Ti2Ni5Pd (I4/mmm)

This crystal was derived from TiPd3 (Pm-3m) by replacing 83.3% of the Pd by Ni in an ordered pattern.

The geometry is from r2SCAN (VASP, 450 eV cutoff) under symmetry constraints. Single-point runs followed with RPA@r2SCAN (VASP). Values from PBEsol (VASP) follow a separate relaxation.

Computing times, on virtual CPUs of a shared Intel Xeon server
Method | k-points | One run
r2SCAN (VASP) | 10×10×10 | not given
r2SCAN (GPAW) | 10×10×10 | 9.1 min on 8 CPUs
PBEsol (VASP) | 10×10×10 | not given
RPA@r2SCAN (VASP) | n/a | not given
PBEsol+DMFT (w2dynamics) | 10×10×10 | not given
One run is the wall time to compute the 8-atom cell from scratch, at fixed geometry with those k-points, plus any analysis of its bands, orbitals and charges, which differs between methods. The RPA's time for a cell covers about twenty starts of its program, on the primitive cell and several k-meshes, which count as one run. DMFT's k-points and times are for primitive cells, which can have fewer atoms, and one run covers its bands and all the iterations of its loop.

The properties listed below are for a state with no moment on Ni. The RPA's numerical error is about 5 meV per atom in a crystal with a clear gap and 15 in one without, or at times three times that, so it doesn't resolve smaller differences. Its formation energies count from magnetic elements whose own energies can be 0.1 to 0.2 eV per atom off. The density of states is a broadened average over interpolated bands, and can be 20% or more from the value at the Fermi level itself. A review of the runs doubts the density of states, as the average over energy may be far from the value at the Fermi level itself, and can even change the other way.

Method | Formation energy (eV/atom) | Volume per atom (Å³) | Density of states within 0.4 eV of E_F (states/eV per atom)
r2SCAN | −0.451 | 12.04 | 0.74
PBEsol | −0.494 | 11.84 | 0.82
RPA@r2SCAN | −0.426 | n/a | n/a

It has no band gap in r2SCAN, and the states at the Fermi level are mainly Ti d and Ni d. The force field EAM disagrees on the volume per atom, giving 13.08 Å³. Dynamical mean-field theory (PBEsol+DMFT in w2dynamics; U = 8.5 eV and J = 0.93 eV on Ni d; U = 5.1 eV and J = 0.7 eV on Pd d; U = 3.7 eV and J = 0.57 eV on Ti d) describes the paramagnet at 600 K. Such results depend on U and J. The paramagnet is a Fermi liquid. It has a mass enhancement of 1.2 and no large unscreened d moment.

At 0 K, the machine-learned potential MACE-MPA-0 finds no imaginary vibration in a supercell of 64 atoms. Its r2SCAN energy of mixing from TiPd3 and TiNi3 in the Pm-3m structure is +37 meV/atom. In RPA@r2SCAN (VASP), at the r2SCAN geometry, this crystal's energy of mixing from TiPd3 and TiNi3 in the Pm-3m structure is 31.7 meV/atom.

The crystal is tetragonal (I4/mmm). Its primitive cell in extended XYZ format, in Å:
8
Lattice="3.649 0 3.6182 0 3.649 3.6182 -3.649 0 3.6182" pbc="T T T"
Ti 0 0 0
Ti 0 0 3.618
Ni 0 1.825 1.809
Ni 0 1.825 5.427
Ni 1.825 0 1.809
Ni -1.825 0 1.809
Ni -1.825 1.825 3.618
Pd 1.825 1.825 3.618